Relaxed structures: AuCuAs

In AuCuAs, every As atom was replaced by P, Sb or Bi. Each began in the structure of AuCuAs, and the atoms and the lattice relaxed within its symmetry.

AuCuSb (P4/nmm), unstable to distortion according to a learned potential, relaxed in PBEsol (VASP):
{"group": "P4/nmm", "origin": 2, "cell": {"a": 4.21, "c": 6.219}, "sites": [["Au", "2a", 0.25, 0.75, 0], ["Cu", "2c", 0.25, 0.25, 0.7328], ["Sb", "2c", 0.25, 0.25, 0.3187]]}

AuCuSb (P4/nmm), held on the lattice of AuCuAs, relaxed in PBEsol (VASP):
{"group": "P4/nmm", "origin": 2, "cell": {"a": 4.081, "c": 5.954}, "sites": [["Au", "2a", 0.25, 0.75, 0], ["Cu", "2c", 0.25, 0.25, 0.7307], ["Sb", "2c", 0.25, 0.25, 0.323]]}
